Relaxed structures: TbY2AuZn2

In TbY2AuZn2, every Tb atom was replaced by Er or Lu. Each began in the structure of TbY2AuZn2, and the atoms and the lattice relaxed within its symmetry.

TbY2AuZn2 (P-3m1), spin-polarized, relaxed in r2SCAN (VASP):
{"group": "P-3m1", "cell": {"a": 5.051, "c": 6.201}, "sites": [["Au", "1b", 0, 0, 0.5], ["Tb", "1a", 0, 0, 0], ["Y", "2d", "1/3", "2/3", 0.337], ["Zn", "2d", "1/3", "2/3", 0.8501]]}

TbY2AuZn2 (P-3m1), spin-polarized, relaxed in HSE06 (our DFT code):
{"group": "P-3m1", "cell": {"a": 5.082, "c": 6.233}, "sites": [["Au", "1b", 0, 0, 0.5], ["Tb", "1a", 0, 0, 0], ["Y", "2d", "1/3", "2/3", 0.3386], ["Zn", "2d", "1/3", "2/3", 0.8501]]}

TbY2AuZn2 (P-3m1), spin-polarized, relaxed in HSE12 (our DFT code):
{"group": "P-3m1", "cell": {"a": 5.085, "c": 6.233}, "sites": [["Au", "1b", 0, 0, 0.5], ["Tb", "1a", 0, 0, 0], ["Y", "2d", "1/3", "2/3", 0.3383], ["Zn", "2d", "1/3", "2/3", 0.8494]]}

Y2ErAuZn2 (P-3m1), spin-polarized, relaxed in r2SCAN (VASP):
{"group": "P-3m1", "cell": {"a": 5.028, "c": 6.175}, "sites": [["Au", "1b", 0, 0, 0.5], ["Er", "1a", 0, 0, 0], ["Y", "2d", "1/3", "2/3", 0.3332], ["Zn", "2d", "1/3", "2/3", 0.8479]]}

Y2ErAuZn2 (P-3m1), spin-polarized, relaxed in HSE06 (our DFT code) (doubtful):
{"group": "P-3m1", "cell": {"a": 5.06, "c": 6.208}, "sites": [["Au", "1b", 0, 0, 0.5], ["Er", "1a", 0, 0, 0], ["Y", "2d", "1/3", "2/3", 0.3351], ["Zn", "2d", "1/3", "2/3", 0.8479]]}

Y2ErAuZn2 (P-3m1), spin-polarized, relaxed in HSE12 (our DFT code) (doubtful):
{"group": "P-3m1", "cell": {"a": 5.059, "c": 6.206}, "sites": [["Au", "1b", 0, 0, 0.5], ["Er", "1a", 0, 0, 0], ["Y", "2d", "1/3", "2/3", 0.3348], ["Zn", "2d", "1/3", "2/3", 0.8477]]}

Y2LuAuZn2 (P-3m1), relaxed in LDA+U (VASP):
{"group": "P-3m1", "cell": {"a": 4.892, "c": 6.021}, "sites": [["Au", "1b", 0, 0, 0.5], ["Lu", "1a", 0, 0, 0], ["Y", "2d", "1/3", "2/3", 0.3292], ["Zn", "2d", "1/3", "2/3", 0.8483]]}

Y2LuAuZn2 (P-3m1), relaxed in r2SCAN (VASP):
{"group": "P-3m1", "cell": {"a": 4.999, "c": 6.155}, "sites": [["Au", "1b", 0, 0, 0.5], ["Lu", "1a", 0, 0, 0], ["Y", "2d", "1/3", "2/3", 0.3303], ["Zn", "2d", "1/3", "2/3", 0.8472]]}

Y2LuAuZn2 (P-3m1), relaxed in r2SCAN-L (VASP):
{"group": "P-3m1", "cell": {"a": 5.004, "c": 6.158}, "sites": [["Au", "1b", 0, 0, 0.5], ["Lu", "1a", 0, 0, 0], ["Y", "2d", "1/3", "2/3", 0.3283], ["Zn", "2d", "1/3", "2/3", 0.8449]]}

Y2LuAuZn2 (P-3m1), relaxed in HSE06 (our DFT code):
{"group": "P-3m1", "cell": {"a": 5.039, "c": 6.189}, "sites": [["Au", "1b", 0, 0, 0.5], ["Lu", "1a", 0, 0, 0], ["Y", "2d", "1/3", "2/3", 0.3316], ["Zn", "2d", "1/3", "2/3", 0.8455]]}

Y2LuAuZn2 (P-3m1), relaxed in HSE12 (our DFT code):
{"group": "P-3m1", "cell": {"a": 5.04, "c": 6.19}, "sites": [["Au", "1b", 0, 0, 0.5], ["Lu", "1a", 0, 0, 0], ["Y", "2d", "1/3", "2/3", 0.3316], ["Zn", "2d", "1/3", "2/3", 0.8453]]}
